Relaxed structures: BiP3Se2Te4

In BiP3Se2Te4, every P atom was replaced by As or In. Each began in the structure of BiP3Se2Te4, and the atoms and the lattice relaxed within its symmetry.

BiP3Se2Te4 (Imm2), unstable to distortion according to a learned potential, relaxed in r2SCAN (VASP):
{"group": "Imm2", "cell": {"a": 4.08, "b": 5.938, "c": 21.274}, "sites": [["Bi", "2b", 0, 0.5, 0.0874], ["P", "2b", 0, 0.5, 0.3117], ["P", "2b", 0, 0.5, 0.6989], ["P", "2b", 0, 0.5, 0.8889], ["Se", "2a", 0, 0, 0.4905], ["Se", "2b", 0, 0.5, 0.5052], ["Te", "2a", 0, 0, 0.1161], ["Te", "2a", 0, 0, 0.3072], ["Te", "2a", 0, 0, 0.7006], ["Te", "2a", 0, 0, 0.8933]]}

BiP3Se2Te4 (Imm2), unstable to distortion according to a learned potential, relaxed in revPBE (SIESTA):
{"group": "Imm2", "cell": {"a": 4.159, "b": 6.064, "c": 21.827}, "sites": [["Bi", "2b", 0, 0.5, 0.0886], ["P", "2b", 0, 0.5, 0.3116], ["P", "2b", 0, 0.5, 0.6984], ["P", "2b", 0, 0.5, 0.8886], ["Se", "2a", 0, 0, 0.4911], ["Se", "2b", 0, 0.5, 0.5051], ["Te", "2a", 0, 0, 0.1163], ["Te", "2a", 0, 0, 0.3076], ["Te", "2a", 0, 0, 0.7001], ["Te", "2a", 0, 0, 0.8926]]}

BiAs3Se2Te4 (Imm2), unstable to distortion according to a learned potential, relaxed in r2SCAN (VASP):
{"group": "Imm2", "cell": {"a": 4.184, "b": 6.057, "c": 21.562}, "sites": [["As", "2b", 0, 0.5, 0.311], ["As", "2b", 0, 0.5, 0.6966], ["As", "2b", 0, 0.5, 0.8945], ["Bi", "2b", 0, 0.5, 0.0892], ["Se", "2a", 0, 0, 0.4932], ["Se", "2b", 0, 0.5, 0.5035], ["Te", "2a", 0, 0, 0.1101], ["Te", "2a", 0, 0, 0.308], ["Te", "2a", 0, 0, 0.6978], ["Te", "2a", 0, 0, 0.8961]]}

BiAs3Se2Te4 (Imm2), unstable to distortion according to a learned potential, relaxed in PBEsol (GPAW):
{"group": "Imm2", "cell": {"a": 4.168, "b": 5.945, "c": 20.955}, "sites": [["As", "2b", 0, 0.5, 0.3069], ["As", "2b", 0, 0.5, 0.7013], ["As", "2b", 0, 0.5, 0.8978], ["Bi", "2b", 0, 0.5, 0.0902], ["Se", "2a", 0, 0, 0.4899], ["Se", "2b", 0, 0.5, 0.5007], ["Te", "2a", 0, 0, 0.1098], ["Te", "2a", 0, 0, 0.3049], ["Te", "2a", 0, 0, 0.7015], ["Te", "2a", 0, 0, 0.897]]}

BiAs3Se2Te4 (Imm2), unstable to distortion according to a learned potential, relaxed in revPBE (SIESTA):
{"group": "Imm2", "cell": {"a": 4.251, "b": 6.234, "c": 22.356}, "sites": [["As", "2b", 0, 0.5, 0.312], ["As", "2b", 0, 0.5, 0.6936], ["As", "2b", 0, 0.5, 0.8943], ["Bi", "2b", 0, 0.5, 0.0908], ["Se", "2a", 0, 0, 0.4958], ["Se", "2b", 0, 0.5, 0.5037], ["Te", "2a", 0, 0, 0.1079], ["Te", "2a", 0, 0, 0.3095], ["Te", "2a", 0, 0, 0.6966], ["Te", "2a", 0, 0, 0.896]]}

BiIn3Se2Te4 (Imm2), unstable to distortion according to a learned potential, relaxed in PBEsol (GPAW):
{"group": "Imm2", "cell": {"a": 4.327, "b": 6.183, "c": 21.189}, "sites": [["Bi", "2b", 0, 0.5, 0.0923], ["In", "2b", 0, 0.5, 0.3061], ["In", "2b", 0, 0.5, 0.6978], ["In", "2b", 0, 0.5, 0.9038], ["Se", "2a", 0, 0, 0.4988], ["Se", "2b", 0, 0.5, 0.5005], ["Te", "2a", 0, 0, 0.0988], ["Te", "2a", 0, 0, 0.2979], ["Te", "2a", 0, 0, 0.7008], ["Te", "2a", 0, 0, 0.9032]]}

BiIn3Se2Te4 (Imm2), unstable to distortion according to a learned potential, relaxed in revPBE (SIESTA):
{"group": "Imm2", "cell": {"a": 4.483, "b": 6.378, "c": 22.275}, "sites": [["Bi", "2b", 0, 0.5, 0.0937], ["In", "2b", 0, 0.5, 0.3076], ["In", "2b", 0, 0.5, 0.6977], ["In", "2b", 0, 0.5, 0.9027], ["Se", "2a", 0, 0, 0.5018], ["Se", "2b", 0, 0.5, 0.502], ["Te", "2a", 0, 0, 0.1], ["Te", "2a", 0, 0, 0.2954], ["Te", "2a", 0, 0, 0.6975], ["Te", "2a", 0, 0, 0.9015]]}

BiAs3Se2Te4 (Imm2), held on the lattice of BiP3Se2Te4, relaxed in r2SCAN (VASP):
{"group": "Imm2", "cell": {"a": 4.082, "b": 5.936, "c": 21.255}, "sites": [["As", "2b", 0, 0.5, 0.3078], ["As", "2b", 0, 0.5, 0.7007], ["As", "2b", 0, 0.5, 0.8968], ["Bi", "2b", 0, 0.5, 0.0899], ["Se", "2a", 0, 0, 0.4905], ["Se", "2b", 0, 0.5, 0.5014], ["Te", "2a", 0, 0, 0.1103], ["Te", "2a", 0, 0, 0.3053], ["Te", "2a", 0, 0, 0.7005], ["Te", "2a", 0, 0, 0.8968]]}

BiAs3Se2Te4 (Imm2), held on the lattice of BiP3Se2Te4, relaxed in PBEsol (GPAW):
{"group": "Imm2", "cell": {"a": 3.997, "b": 5.803, "c": 20.935}, "sites": [["As", "2b", 0, 0.5, 0.3056], ["As", "2b", 0, 0.5, 0.703], ["As", "2b", 0, 0.5, 0.8984], ["Bi", "2b", 0, 0.5, 0.0899], ["Se", "2a", 0, 0, 0.4887], ["Se", "2b", 0, 0.5, 0.5005], ["Te", "2a", 0, 0, 0.1094], ["Te", "2a", 0, 0, 0.3037], ["Te", "2a", 0, 0, 0.7028], ["Te", "2a", 0, 0, 0.898]]}

BiAs3Se2Te4 (Imm2), held on the lattice of BiP3Se2Te4, relaxed in revPBE (SIESTA):
{"group": "Imm2", "cell": {"a": 4.159, "b": 6.065, "c": 21.829}, "sites": [["As", "2b", 0, 0.5, 0.3083], ["As", "2b", 0, 0.5, 0.6993], ["As", "2b", 0, 0.5, 0.8963], ["Bi", "2b", 0, 0.5, 0.0908], ["Se", "2a", 0, 0, 0.4919], ["Se", "2b", 0, 0.5, 0.5018], ["Te", "2a", 0, 0, 0.1096], ["Te", "2a", 0, 0, 0.3057], ["Te", "2a", 0, 0, 0.6996], ["Te", "2a", 0, 0, 0.8967]]}
